Relaxed structures: NaMnSb

Films of NaMnSb with (100) faces were cut to different thicknesses. Each has the bulk's composition, and bare surfaces. Indices refer to the conventional cell of the ordered crystal (P4/nmm). The in-plane lattice was held at the bulk's, and all atoms relaxed.

NaMnSb (P4/nmm), spin-polarized, not the ground state, relaxed in PBEsol (VASP):
{"group": "P4/nmm", "origin": 2, "cell": {"a": 4.326, "c": 7.371}, "sites": [["Mn", "2a", 0.25, 0.75, 0], ["Na", "2c", 0.25, 0.25, 0.3457], ["Sb", "2c", 0.25, 0.25, 0.7856]]}

The (100) surface of NaMnSb (P4/nmm), 4.3 Å film, spin-polarized, not the ground state, relaxed in PBEsol (VASP):
6
Lattice="4.326 0 0 0 7.3706 0 0 0 15.163" pbc="T T F"
Na 0 2.601 6.412
Sb 0 5.721 6.532
Mn 2.163 7.098 6.806
Mn 0 0.273 8.357
Sb 2.163 1.65 8.631
Na 2.163 4.769 8.751

The (100) surface of NaMnSb (P4/nmm), 6.5 Å film, spin-polarized, not the ground state, relaxed in PBEsol (VASP):
9
Lattice="4.326 0 0 0 7.3706 0 0 0 17.3261" pbc="T T F"
Na 0 2.527 6.458
Sb 0 5.931 6.544
Mn 2.163 7.106 7.274
Mn 0 0.102 8.663
Sb 2.163 1.883 8.663
Na 2.163 4.708 8.663
Mn 2.163 7.106 10.052
Sb 0 5.931 10.782
Na 0 2.527 10.869

The (100) surface of NaMnSb (P4/nmm), 8.7 Å film, spin-polarized, not the ground state, relaxed in PBEsol (VASP):
12
Lattice="4.326 0 0 0 7.3706 0 0 0 19.4891" pbc="T T F"
Na 0 2.458 6.507
Sb 0 5.944 6.571
Mn 2.163 7.149 7.105
Sb 2.163 1.731 8.722
Na 2.163 4.746 8.68
Mn 0 0.08 8.831
Mn 2.163 7.29 10.658
Na 0 2.625 10.809
Sb 0 5.64 10.767
Mn 0 0.221 12.384
Sb 2.163 1.426 12.918
Na 2.163 4.912 12.982

The (100) surface of NaMnSb (P4/nmm), 10.8 Å film, spin-polarized, not the ground state, relaxed in PBEsol (VASP):
15
Lattice="4.326 0 0 0 7.3706 0 0 0 21.6521" pbc="T T F"
Na 0 2.56 6.492
Sb 0 5.804 6.451
Mn 2.163 7.145 6.844
Mn 0 0.032 8.626
Sb 2.163 1.669 8.661
Na 2.163 4.8 8.728
Mn 2.163 0.074 10.826
Na 0 2.593 10.826
Sb 0 5.874 10.826
Na 2.163 4.8 12.924
Mn 0 0.032 13.026
Sb 2.163 1.669 12.991
Mn 2.163 7.145 14.808
Na 0 2.56 15.16
Sb 0 5.804 15.201
